Crystal record: Nb3ZrC2 (Cm)

This crystal was modelled from Nb3WC2 (Cm; itself made from Nb2C by substitution) by replacing W by Zr.

VASP relaxed the cell in PBEsol, with PBE PAW potentials (C, Zr_sv, Nb_sv), a 520 eV cutoff, Gaussian smearing of 0.1 eV. That geometry also served for r2SCAN (GPAW). A copy was also relaxed with the machine-learned potential PET-OMat-S.

Computing times, on virtual CPUs of a shared server
Method | k-points | One run
PBEsol (VASP) | 12×8×12 | not given
r2SCAN (GPAW) | 12×8×12 | 20 min on 8 CPUs
PET-OMat-S | n/a | under 1 s on 1 CPU
One run is the wall time to compute the 6-atom cell from scratch, at fixed geometry with those k-points, plus any analysis of its bands, orbitals and charges, which differs between methods.

The density of states is a broadened average over interpolated bands, and can be 20% or more from the value at the Fermi level itself. The formation energy's elemental references include diamond-cubic C.

data_Nb3ZrC2
_symmetry_space_group_name_H-M 'Cm'
_symmetry_Int_Tables_number 8
_cell_length_a 11.448
_cell_length_b 3.145
_cell_length_c 5.453
_cell_angle_alpha 90
_cell_angle_beta 118.42
_cell_angle_gamma 90
loop_
_atom_site_label
_atom_site_fract_x
_atom_site_fract_y
_atom_site_fract_z
C1 0.9976 0 0.9921
C2 0.4972 0 0.5025
Nb1 0.3759 0 0.0473
Nb2 0.6204 0 0.9544
Nb3 0.8781 0 0.5414
Zr1 0.1308 0 0.4624

Property | PBEsol | PET-OMat-S | r2SCAN
Formation energy (eV/atom) | −0.557 | −0.518 | n/a
Volume per atom (Å³) | 14.39 | 14.93 | n/a
Bulk modulus (GPa) | n/a | 178 | n/a
Density of states at E_F (states/eV per atom) | 0.69 | n/a | 0.62

It has no band gap in PBEsol, and the states at the Fermi level are mainly Nb d.

At 0 K, PET-OMat-S finds no imaginary vibration in a supercell of 12 atoms.